Relaxed structures: Ta15MoSi8

A second Mo atom was put on Ta sites at different distances from the first, in Mo-doped Ta2Si. All runs used one cell of 24 atoms, in which the atoms and the lattice relaxed.

Ta15MoSi8 (Imm2), relaxed in r2SCAN:
{"group": "Imm2", "cell": {"a": 8.696, "b": 10.094, "c": 8.704}, "sites": [["Mo", "2b", 0, 0.5, 0.1703], ["Si", "8e", 0.2476, 0.376, 0.2483], ["Si", "8e", 0.2496, 0.3751, 0.7501], ["Ta", "2a", 0, 0, 0.1625], ["Ta", "2a", 0, 0, 0.8341], ["Ta", "2b", 0, 0.5, 0.8456], ["Ta", "4c", 0.163, 0, 0.4994], ["Ta", "4c", 0.1633, 0.5, 0.5011], ["Ta", "4d", 0, 0.2495, 0.336], ["Ta", "4d", 0, 0.251, 0.6639], ["Ta", "8e", 0.1637, 0.2484, 0.9982]]}

Ta15MoSi8 (Imm2), relaxed in PBEsol:
{"group": "Imm2", "cell": {"a": 8.647, "b": 10.077, "c": 8.659}, "sites": [["Mo", "2b", 0, 0.5, 0.17], ["Si", "8e", 0.2475, 0.376, 0.2484], ["Si", "8e", 0.2495, 0.3751, 0.75], ["Ta", "2a", 0, 0, 0.1618], ["Ta", "2a", 0, 0, 0.8346], ["Ta", "2b", 0, 0.5, 0.8463], ["Ta", "4c", 0.1627, 0.5, 0.5009], ["Ta", "4c", 0.1627, 0, 0.4993], ["Ta", "4d", 0, 0.2492, 0.3366], ["Ta", "4d", 0, 0.2508, 0.6633], ["Ta", "8e", 0.1632, 0.2486, 0.9983]]}

Ta15MoSi8 (Imm2), relaxed in r2SCAN+SOC:
{"group": "Imm2", "cell": {"a": 8.692, "b": 10.099, "c": 8.697}, "sites": [["Mo", "2b", 0, 0.5, 0.1699], ["Si", "8e", 0.2478, 0.376, 0.2484], ["Si", "8e", 0.2496, 0.3752, 0.7501], ["Ta", "2a", 0, 0, 0.1625], ["Ta", "2a", 0, 0, 0.8344], ["Ta", "2b", 0, 0.5, 0.8455], ["Ta", "4c", 0.163, 0, 0.4993], ["Ta", "4c", 0.1632, 0.5, 0.5011], ["Ta", "4d", 0, 0.2497, 0.3358], ["Ta", "4d", 0, 0.2509, 0.6637], ["Ta", "8e", 0.1637, 0.2485, 0.9984]]}

Ta7MoSi4 (Immm), close pair, relaxed in r2SCAN:
{"group": "Immm", "cell": {"a": 8.672, "b": 8.693, "c": 10.075}, "sites": [["Mo", "4h", 0, 0.1614, 0.5], ["Si", "16o", 0.2476, 0.2486, 0.3759], ["Ta", "4e", 0.163, 0.5, 0.5], ["Ta", "4f", 0.163, 0.5, 0], ["Ta", "4g", 0, 0.1644, 0], ["Ta", "8l", 0, 0.3358, 0.2503], ["Ta", "8m", 0.1634, 0, 0.2478]]}

Ta7MoSi4 (Immm), close pair, relaxed in PBEsol:
{"group": "Immm", "cell": {"a": 8.619, "b": 8.651, "c": 10.059}, "sites": [["Mo", "4h", 0, 0.1607, 0.5], ["Si", "16o", 0.2473, 0.2488, 0.3759], ["Ta", "4e", 0.1623, 0.5, 0.5], ["Ta", "4f", 0.1629, 0.5, 0], ["Ta", "4g", 0, 0.1638, 0], ["Ta", "8l", 0, 0.3365, 0.2497], ["Ta", "8m", 0.1627, 0, 0.2481]]}

Ta7MoSi4 (Immm), close pair, relaxed in r2SCAN+SOC:
{"group": "Immm", "cell": {"a": 8.668, "b": 8.687, "c": 10.079}, "sites": [["Mo", "4h", 0, 0.1613, 0.5], ["Si", "16o", 0.2476, 0.2487, 0.3759], ["Ta", "4e", 0.1629, 0.5, 0.5], ["Ta", "4f", 0.1631, 0.5, 0], ["Ta", "4g", 0, 0.1643, 0], ["Ta", "8l", 0, 0.3357, 0.2504], ["Ta", "8m", 0.1634, 0, 0.2479]]}

Ta7MoSi4 (C2), middle pair, relaxed in r2SCAN:
{"group": "C2", "cell": {"a": 10.084, "b": 12.274, "c": 7.942, "beta": 129.4}, "sites": [["Mo", "4c", 0.2126, 0.0409, 0.6724], ["Si", "2a", 0, 0.1253, 0], ["Si", "2a", 0, 0.6242, 0], ["Si", "2b", 0, 0.3743, 0.5], ["Si", "2b", 0, 0.8792, 0.5], ["Si", "4c", 0.2489, 0.1248, 0.9957], ["Si", "4c", 0.2498, 0.8767, 0.5013], ["Ta", "4c", 0.0412, 0.709, 0.3357], ["Ta", "4c", 0.0428, 0.9572, 0.837], ["Ta", "4c", 0.0433, 0.4563, 0.835], ["Ta", "4c", 0.0504, 0.2027, 0.3477], ["Ta", "4c", 0.2051, 0.2926, 0.1622], ["Ta", "4c", 0.2055, 0.5445, 0.6643], ["Ta", "4c", 0.208, 0.7938, 0.1639]]}

Ta7MoSi4 (C2), middle pair, relaxed in PBEsol:
{"group": "C2", "cell": {"a": 10.066, "b": 12.207, "c": 7.911, "beta": 129.5}, "sites": [["Mo", "4c", 0.2121, 0.0411, 0.6718], ["Si", "2a", 0, 0.1255, 0], ["Si", "2a", 0, 0.624, 0], ["Si", "2b", 0, 0.3743, 0.5], ["Si", "2b", 0, 0.8793, 0.5], ["Si", "4c", 0.2488, 0.1248, 0.9957], ["Si", "4c", 0.25, 0.3767, 0.4983], ["Ta", "4c", 0.0416, 0.7087, 0.3361], ["Ta", "4c", 0.0427, 0.957, 0.8374], ["Ta", "4c", 0.044, 0.456, 0.8358], ["Ta", "4c", 0.0505, 0.2023, 0.3482], ["Ta", "4c", 0.205, 0.293, 0.1617], ["Ta", "4c", 0.2053, 0.5449, 0.6634], ["Ta", "4c", 0.2076, 0.794, 0.1636]]}

Ta7MoSi4 (C2), middle pair, relaxed in r2SCAN+SOC:
{"group": "C2", "cell": {"a": 10.089, "b": 12.266, "c": 7.94, "beta": 129.43}, "sites": [["Mo", "4c", 0.2124, 0.041, 0.672], ["Si", "2a", 0, 0.1252, 0], ["Si", "2a", 0, 0.6243, 0], ["Si", "2b", 0, 0.3743, 0.5], ["Si", "2b", 0, 0.879, 0.5], ["Si", "4c", 0.249, 0.1249, 0.9959], ["Si", "4c", 0.2497, 0.8765, 0.5012], ["Ta", "4c", 0.0414, 0.7089, 0.3359], ["Ta", "4c", 0.043, 0.4564, 0.8349], ["Ta", "4c", 0.043, 0.9573, 0.8368], ["Ta", "4c", 0.0502, 0.2028, 0.3474], ["Ta", "4c", 0.2051, 0.2927, 0.1621], ["Ta", "4c", 0.2055, 0.5444, 0.6642], ["Ta", "4c", 0.2078, 0.7938, 0.1638]]}

Ta7MoSi4 (Imma), far pair, relaxed in r2SCAN:
{"group": "Imma", "cell": {"a": 8.666, "b": 10.089, "c": 8.687}, "sites": [["Mo", "4e", 0, 0.25, 0.1727], ["Si", "8g", 0.25, 0.1253, 0.75], ["Si", "8g", 0.25, 0.1268, 0.25], ["Ta", "4e", 0, 0.25, 0.8465], ["Ta", "8f", 0.1639, 0, 0], ["Ta", "8h", 0, 0.0014, 0.6641], ["Ta", "8i", 0.1628, 0.25, 0.5018]]}

Ta7MoSi4 (Imma), far pair, relaxed in PBEsol:
{"group": "Imma", "cell": {"a": 8.615, "b": 10.07, "c": 8.645}, "sites": [["Mo", "4e", 0, 0.25, 0.6723], ["Si", "8g", 0.25, 0.1254, 0.25], ["Si", "8g", 0.25, 0.1268, 0.75], ["Ta", "4e", 0, 0.25, 0.3474], ["Ta", "8f", 0.1634, 0, 0.5], ["Ta", "8h", 0, 0.0015, 0.1635], ["Ta", "8i", 0.1624, 0.25, 0.0016]]}

Ta7MoSi4 (Imma), far pair, relaxed in r2SCAN+SOC:
{"group": "Imma", "cell": {"a": 8.664, "b": 10.092, "c": 8.679}, "sites": [["Mo", "4e", 0, 0.25, 0.1724], ["Si", "8g", 0.25, 0.1253, 0.75], ["Si", "8g", 0.25, 0.1269, 0.25], ["Ta", "4e", 0, 0.25, 0.8464], ["Ta", "8f", 0.1639, 0, 0], ["Ta", "8h", 0, 0.0011, 0.6643], ["Ta", "8i", 0.1628, 0.25, 0.5018]]}
